Relaxed structures: Si5Ge4Sn

One point defect at a time was put into Si5Ge4Sn: Sn-on-Si antisite (next to 1 Ge, 2 Si and 1 Sn); Sn vacancy. The perfect cell has 40 atoms. Its lattice was held, and the atoms relaxed.

A neutral Sn-on-Si antisite (next to 1 Ge, 2 Si and 1 Sn) in Si5Ge4Sn (C2), 40-atom cell, relaxed in r2SCAN:
40
Lattice="-6.2879 5.6412 -6.311 -6.2879 -5.6412 -6.311 -6.2875 -5.6412 6.3106" pbc="T T T"
Ge -12.087 -2.078 -8.182
Si -16.354 -3.476 -7.429
Sn -10.065 -0.662 -7.438
Si -14.461 -4.8 -6.903
Si -8.024 -2.066 -6.855
Si -8.164 3.692 -6.889
Si -12.599 -3.466 -6.3
Si -6.293 5.024 -6.295
Si -10.698 -4.78 -5.74
Si -10.741 0.983 -5.618
Si -15.113 -6.298 -5.218
Si -8.77 -3.519 -5.168
Si -8.785 2.204 -5.165
Ge -6.899 -4.823 -4.454
Ge -13.163 -1.948 -4.496
Ge -6.925 0.82 -4.521
Ge -11.413 -6.076 -3.851
Ge -5.128 -3.229 -3.86
Ge -5.131 2.335 -3.87
Ge -11.363 -0.439 -3.812
Sn -15.688 -4.741 -3.276
Sn -9.409 -2.036 -3.162
Sn -3.148 0.795 -3.15
Sn -9.457 -7.642 -3.143
Ge -13.729 -8.946 -2.487
Ge -13.733 -3.227 -2.485
Ge -7.462 -0.442 -2.487
Ge -7.505 -6.084 -2.447
Ge -11.956 -4.785 -1.839
Ge -5.665 -1.965 -1.822
Si -10.068 -3.477 -1.127
Si -3.78 -0.655 -1.122
Si -8.161 -4.766 -0.557
Si -12.535 -6.259 -0.019
Si -6.318 -3.385 0.024
Si -10.674 -7.58 0.572
Si -10.719 -1.971 0.574
Si -8.775 -6.291 1.135
Ge -6.947 -1.942 1.835
Ge -5.649 -4.818 4.506

A neutral Sn-on-Si antisite (next to 1 Ge, 2 Si and 1 Sn) in Si5Ge4Sn (C2), 40-atom cell, relaxed in PBEsol:
40
Lattice="-6.2773 5.6326 -6.2994 -6.2773 -5.6326 -6.2994 -6.2773 -5.6326 6.2994" pbc="T T T"
Ge -12.072 -2.078 -8.164
Si -16.327 -3.472 -7.412
Sn -10.048 -0.664 -7.422
Si -14.439 -4.791 -6.886
Si -8.151 3.689 -6.873
Si -8.008 -2.065 -6.839
Si -12.579 -3.465 -6.284
Si -6.283 5.013 -6.283
Si -10.679 -4.77 -5.733
Si -10.721 0.987 -5.611
Si -15.092 -6.291 -5.211
Si -8.754 -3.517 -5.16
Si -8.768 2.201 -5.158
Ge -13.135 -1.944 -4.49
Ge -6.913 0.815 -4.518
Ge -6.885 -4.82 -4.445
Ge -5.122 -3.218 -3.855
Ge -5.123 2.333 -3.866
Ge -11.394 -6.063 -3.846
Ge -11.337 -0.436 -3.806
Sn -15.663 -4.733 -3.272
Sn -9.389 -2.037 -3.156
Sn -9.442 -7.633 -3.136
Sn -3.144 0.79 -3.144
Ge -13.706 -8.932 -2.483
Ge -13.71 -3.216 -2.48
Ge -7.449 -0.436 -2.481
Ge -7.495 -6.071 -2.437
Ge -11.938 -4.777 -1.836
Ge -5.658 -1.963 -1.816
Si -10.051 -3.474 -1.123
Si -3.774 -0.657 -1.117
Si -8.15 -4.756 -0.548
Si -12.513 -6.252 -0.022
Si -6.309 -3.38 0.024
Si -10.654 -7.566 0.567
Si -10.702 -1.968 0.569
Si -8.759 -6.284 1.133
Ge -6.936 -1.937 1.831
Ge -5.641 -4.813 4.5

A neutral Sn vacancy in Si5Ge4Sn (C2), 40-atom cell, relaxed in r2SCAN:
{"group": "C2", "cell": {"a": 17.816, "b": 11.282, "c": 12.575, "beta": 134.89}, "sites": [["Ge", "4c", 0.0451, 0.045, 0.6669], ["Ge", "4c", 0.0521, 0.2883, 0.2099], ["Ge", "4c", 0.0541, 0.5411, 0.7124], ["Ge", "4c", 0.0586, 0.792, 0.2145], ["Ge", "4c", 0.1029, 0.1728, 0.885], ["Ge", "4c", 0.1033, 0.6757, 0.9063], ["Ge", "4c", 0.105, 0.4236, 0.4064], ["Ge", "4c", 0.1051, 0.926, 0.4093], ["Si", "4c", 0.1484, 0.307, 0.6029], ["Si", "4c", 0.1585, 0.0571, 0.0992], ["Si", "4c", 0.1622, 0.5579, 0.1145], ["Si", "4c", 0.1646, 0.8042, 0.6138], ["Si", "4c", 0.1996, 0.1706, 0.2964], ["Si", "4c", 0.2026, 0.4231, 0.8043], ["Si", "4c", 0.2028, 0.9233, 0.8011], ["Si", "4c", 0.2139, 0.6754, 0.3149], ["Si", "4c", 0.2473, 0.0532, 0.4948], ["Si", "4c", 0.2476, 0.8053, 0.9989], ["Sn", "2a", 0, 0.4286, 0], ["Sn", "2a", 0, 0.9297, 0], ["Sn", "2b", 0, 0.6792, 0.5]]}

A neutral Sn vacancy in Si5Ge4Sn (C2), 40-atom cell, relaxed in PBEsol:
{"group": "C2", "cell": {"a": 17.786, "b": 11.265, "c": 12.555, "beta": 134.9}, "sites": [["Ge", "4c", 0.0474, 0.4385, 0.9301], ["Ge", "4c", 0.0521, 0.2143, 0.3952], ["Ge", "4c", 0.0541, 0.9621, 0.8974], ["Ge", "4c", 0.0562, 0.7052, 0.3973], ["Ge", "4c", 0.1016, 0.5671, 0.2952], ["Ge", "4c", 0.1036, 0.8251, 0.8026], ["Ge", "4c", 0.1041, 0.0833, 0.2994], ["Ge", "4c", 0.1061, 0.3276, 0.82], ["Si", "4c", 0.1479, 0.206, 0.1908], ["Si", "4c", 0.1608, 0.9417, 0.7086], ["Si", "4c", 0.1612, 0.4442, 0.7181], ["Si", "4c", 0.163, 0.6924, 0.2138], ["Si", "4c", 0.2007, 0.572, 0.1028], ["Si", "4c", 0.2025, 0.0817, 0.1019], ["Si", "4c", 0.2026, 0.3291, 0.6052], ["Si", "4c", 0.2089, 0.8259, 0.6056], ["Si", "4c", 0.2465, 0.693, 0.9979], ["Si", "4c", 0.2498, 0.4494, 0.5034], ["Sn", "2a", 0, 0.8204, 0], ["Sn", "2b", 0, 0.0725, 0.5], ["Sn", "2b", 0, 0.5696, 0.5]]}
